Relaxed structures: Cu3TaSe4

One point defect at a time was put into Cu3TaSe4: Cu vacancy; Se vacancy; Cu-on-Ta antisite. The perfect cell has 32 atoms. Its lattice was held, and the atoms relaxed.

A neutral Cu vacancy in Cu3TaSe4 (P-43m), 32-atom cell, relaxed in PBEsol:
{"group": "I-42m", "cell": {"a": 11.189, "c": 11.189}, "sites": [["Cu", "2a", 0, 0, 0], ["Cu", "4c", 0, 0.5, 0], ["Cu", "16j", 0.0037, 0.2495, 0.2488], ["Se", "8i", 0.1256, 0.1256, 0.8751], ["Se", "8i", 0.1259, 0.1259, 0.3744], ["Se", "16j", 0.1238, 0.3724, 0.6241], ["Ta", "4d", 0, 0.5, 0.25], ["Ta", "4e", 0, 0, 0.2531]]}

A neutral Se vacancy in Cu3TaSe4 (P-43m), 32-atom cell, relaxed in r2SCAN:
{"group": "R3m", "cell": {"a": 16.027, "c": 9.815}, "sites": [["Cu", "9b", 0.0704, 0.1408, 0.1762], ["Cu", "9b", 0.171, 0.0855, 0.8327], ["Cu", "18c", 0.0813, 0.4113, 0.165], ["Se", "9b", 0.003, 0.5015, 0.2481], ["Se", "9b", 0.0832, 0.1665, 0.919], ["Se", "9b", 0.173, 0.0865, 0.5838], ["Se", "18c", 0.091, 0.4229, 0.9159], ["Ta", "3a", 0, 0, 0.9853], ["Ta", "9b", 0.0057, 0.5029, 0.9993]]}

A neutral Se vacancy in Cu3TaSe4 (P-43m), 32-atom cell, relaxed in PBEsol:
{"group": "R3m", "cell": {"a": 15.823, "c": 9.69}, "sites": [["Cu", "9b", 0.0716, 0.1432, 0.176], ["Cu", "9b", 0.171, 0.0855, 0.833], ["Cu", "18c", 0.0811, 0.411, 0.1652], ["Se", "9b", 0.0031, 0.5015, 0.2515], ["Se", "9b", 0.0843, 0.1685, 0.918], ["Se", "9b", 0.1712, 0.0856, 0.583], ["Se", "18c", 0.0923, 0.4219, 0.9147], ["Ta", "3a", 0, 0, 0.9857], ["Ta", "9b", 0.0059, 0.503, 0.9995]]}

A neutral Cu-on-Ta antisite in Cu3TaSe4 (P-43m), 32-atom cell, spin-polarized, relaxed in r2SCAN:
{"group": "I-43m", "cell": {"a": 11.333}, "sites": [["Cu", "2a", 0, 0, 0], ["Cu", "12d", 0, 0.25, 0.5], ["Cu", "12e", 0, 0, 0.2444], ["Se", "8c", 0.1223, 0.1223, 0.8777], ["Se", "24g", 0.1241, 0.1241, 0.3749], ["Ta", "6b", 0, 0, 0.5]]}

A neutral Cu-on-Ta antisite in Cu3TaSe4 (P-43m), 32-atom cell, spin-polarized, relaxed in PBEsol (doubtful):
{"group": "I-43m", "cell": {"a": 11.189}, "sites": [["Cu", "2a", 0, 0, 0], ["Cu", "12d", 0, 0.25, 0.5], ["Cu", "12e", 0, 0, 0.2455], ["Se", "8c", 0.1237, 0.1237, 0.8763], ["Se", "24g", 0.1258, 0.1258, 0.3732], ["Ta", "6b", 0, 0, 0.5]]}
